Orthorhombic Fe8Co6MnNi from first principles

This crystal was derived from Fe4Co3Ni (Pmmm; itself made from CoFe by substitution) by replacing 50% of the Ni by Mn in an ordered pattern.

The geometry is from r2SCAN (VASP, 500 eV cutoff) under symmetry constraints. Values from PBEsol (VASP) and the machine-learned potential MACE-MPA-0 follow a separate relaxation.

Computing times, on virtual CPUs of a shared Intel Xeon server
Method | k-points | One run
r2SCAN (VASP) | 7×7×7 | 15 min on 16 CPUs
PBEsol (VASP) | 7×7×7 | 4.3 min on 16 CPUs
SCAN+rVV10 (VASP) | 7×7×7 | 14 min on 16 CPUs
MACE-MPA-0 | n/a | under 1 s on 1 CPU
One run is the wall time to compute the 16-atom cell from scratch, at fixed geometry with those k-points, plus any analysis of its bands, orbitals and charges, which differs between methods.

r2SCAN tends to overstate a metal's moments. The formation energy's elemental references include antiferromagnetic fcc Mn. The spins were started parallel, and another order may lie lower.

The crystal is orthorhombic (Fmmm). Its primitive cell in extended XYZ format, in Å:
16
Lattice="-2.8459 4.0227 0 -2.8459 -4.0227 0 2.8459 0 8.048" pbc="T T T"
Fe 0 0 0
Fe -2.846 0 0
Fe -0.001 2.011 5.999
Fe 0.001 -2.011 5.999
Fe 0 0 4.024
Fe -2.846 0 4.024
Fe -2.845 -2.011 2.049
Fe -2.847 2.011 2.049
Co 1.423 0.008 6.037
Co -1.423 -0.008 6.037
Co -1.423 -2.011 4.022
Co -1.423 2.011 4.026
Co -4.269 -0.008 2.011
Co -1.423 0.008 2.011
Mn -1.423 -2.011 0
Ni -1.423 2.011 0

Property | Method and value
Formation energy (eV/atom) | r2SCAN gives −0.150, PBEsol gives 0.021, MACE-MPA-0 gives −0.006
Spin moment per atom (μB) | r2SCAN gives 2.39, PBEsol gives 2.17
Volume per atom (Å³) | r2SCAN gives 11.52, PBEsol gives 11.01, MACE-MPA-0 gives 11.61
Bulk modulus (GPa) | MACE-MPA-0 gives 188

It has no band gap in r2SCAN.

At 0 K, MACE-MPA-0 finds no imaginary vibration in a supercell of 64 atoms. Its r2SCAN energy of mixing from Fe4Co3Ni and Fe4Co3Mn in the Pmmm structure is −13 meV/atom.